Relaxed structures: Ti2Co3Ni2Al3

A uniaxial stress strained Ti2Co3Ni2Al3 along [100]. Positive strain is tensile. The atoms and the rest of the lattice relaxed, so that the only stress is the imposed one.

Ti2Co3Ni2Al3 (P4mm), spin-polarized, relaxed in PBEsol (VASP):
{"group": "P4mm", "cell": {"a": 2.835, "c": 14.911}, "sites": [["Al", "1a", 0, 0, 0.21], ["Al", "1a", 0, 0, 0.4005], ["Al", "1a", 0, 0, 0.5948], ["Co", "1b", 0.5, 0.5, 0.3066], ["Co", "1b", 0.5, 0.5, 0.6927], ["Co", "1b", 0.5, 0.5, 0.8915], ["Ni", "1b", 0.5, 0.5, 0.1131], ["Ni", "1b", 0.5, 0.5, 0.4976], ["Ti", "1a", 0, 0, 0.0013], ["Ti", "1a", 0, 0, 0.7919]]}

Ti2Co3Ni2Al3 (P4mm), +1.5% uniaxial strain along [100], spin-polarized, relaxed in PBEsol (VASP):
{"group": "Pmm2", "cell": {"a": 2.835, "b": 2.877, "c": 14.747}, "sites": [["Al", "1a", 0, 0, 0.4052], ["Al", "1a", 0, 0, 0.5994], ["Al", "1a", 0, 0, 0.7902], ["Co", "1d", 0.5, 0.5, 0.1081], ["Co", "1d", 0.5, 0.5, 0.3078], ["Co", "1d", 0.5, 0.5, 0.693], ["Ni", "1d", 0.5, 0.5, 0.5021], ["Ni", "1d", 0.5, 0.5, 0.8872], ["Ti", "1a", 0, 0, 0.2079], ["Ti", "1a", 0, 0, 0.9991]]}

Ti2Co3Ni2Al3 (P4mm), +3% uniaxial strain along [100], spin-polarized, relaxed in PBEsol (VASP):
{"group": "Pmm2", "cell": {"a": 2.82, "b": 2.92, "c": 14.655}, "sites": [["Al", "1a", 0, 0, 0.4052], ["Al", "1a", 0, 0, 0.5996], ["Al", "1a", 0, 0, 0.7902], ["Co", "1d", 0.5, 0.5, 0.1078], ["Co", "1d", 0.5, 0.5, 0.3081], ["Co", "1d", 0.5, 0.5, 0.6928], ["Ni", "1d", 0.5, 0.5, 0.5021], ["Ni", "1d", 0.5, 0.5, 0.8873], ["Ti", "1a", 0, 0, 0.2081], ["Ti", "1a", 0, 0, 0.9988]]}

Ti2Co3Ni2Al3 (P4mm), +4.5% uniaxial strain along [100], spin-polarized, relaxed in PBEsol (VASP):
{"group": "Pmm2", "cell": {"a": 2.802, "b": 2.962, "c": 14.569}, "sites": [["Al", "1a", 0, 0, 0.405], ["Al", "1a", 0, 0, 0.5999], ["Al", "1a", 0, 0, 0.7905], ["Co", "1d", 0.5, 0.5, 0.1073], ["Co", "1d", 0.5, 0.5, 0.3081], ["Co", "1d", 0.5, 0.5, 0.6929], ["Ni", "1d", 0.5, 0.5, 0.5021], ["Ni", "1d", 0.5, 0.5, 0.8876], ["Ti", "1a", 0, 0, 0.208], ["Ti", "1a", 0, 0, 0.9986]]}

Ti2Co3Ni2Al3 (P4mm), +4.5% uniaxial strain along [100], other dimensions held, spin-polarized, relaxed in PBEsol (VASP):
{"group": "Pmm2", "cell": {"a": 2.835, "b": 2.962, "c": 14.91}, "sites": [["Al", "1a", 0, 0, 0.4047], ["Al", "1a", 0, 0, 0.5998], ["Al", "1a", 0, 0, 0.7901], ["Co", "1d", 0.5, 0.5, 0.1082], ["Co", "1d", 0.5, 0.5, 0.3072], ["Co", "1d", 0.5, 0.5, 0.6929], ["Ni", "1d", 0.5, 0.5, 0.502], ["Ni", "1d", 0.5, 0.5, 0.8878], ["Ti", "1a", 0, 0, 0.2081], ["Ti", "1a", 0, 0, 0.9991]]}
